Cubic In3GaSb4 from first principles

This crystal was built from InSb (Fm-3m) by replacing 25% of the In by Ga in an ordered pattern.

Method
The geometry is from r2SCAN (VASP, 450 eV cutoff) under symmetry constraints. Values from PBEsol (VASP) and the machine-learned potential SevenNet-0 follow a separate relaxation.

Computing times, on virtual CPUs of a shared Intel Xeon server
Method | k-points | One run
r2SCAN (VASP) | 7×7×7 | 3.1 min on 1 CPU
PBEsol (VASP) | 7×7×7 | 86 s on 1 CPU
LAK (VASP) | 7×7×7 | 6.6 min on 1 CPU
SevenNet-0 | n/a | under 1 s on 1 CPU
One run is the wall time to compute the 8-atom cell from scratch, at fixed geometry with those k-points, plus any analysis of its bands, orbitals and charges, which differs between methods.

A machine-learned potential finds that this structure, once disturbed, distorts and gains at least 31 meV per atom. The density of states is a broadened average over interpolated bands, and can be 20% or more from the value at the Fermi level itself.

Structure
Cubic, Pm-3m (No. 221), with a = 6.015 Å
Ga 1a (0, 0, 0)
In 3c (0, 1/2, 1/2)
Sb 1b (1/2, 1/2, 1/2), 3d (0, 0, 1/2)

Properties
Method | Formation energy (eV/atom) | Volume per atom (Å³) | Bulk modulus (GPa) | Density of states within 0.4 eV of E_F (states/eV per atom)
r2SCAN | 0.005 | 27.20 | n/a | 0.56
PBEsol | 0.034 | 26.52 | n/a | 0.57
SevenNet-0 | 0.007 | 27.95 | 48 | n/a

It has no band gap in r2SCAN.

Stability
At 0 K, SevenNet-0 finds a vibration that is very soft or unstable.